Relaxed structures: HfFeB

In HfFeB, every Fe atom was replaced by Mn, Co or Ru. Each began in the structure of HfFeB, and the atoms and the lattice relaxed within its symmetry.

HfRuB (P-62m), held on the lattice of HfFeB, relaxed in PBEsol (VASP):
{"group": "P-62m", "cell": {"a": 6.165, "c": 3.137}, "sites": [["B", "1b", 0, 0, 0.5], ["B", "2c", "1/3", "2/3", 0], ["Hf", "3g", 0, 0.4095, 0.5], ["Ru", "3f", 0, 0.7519, 0]]}
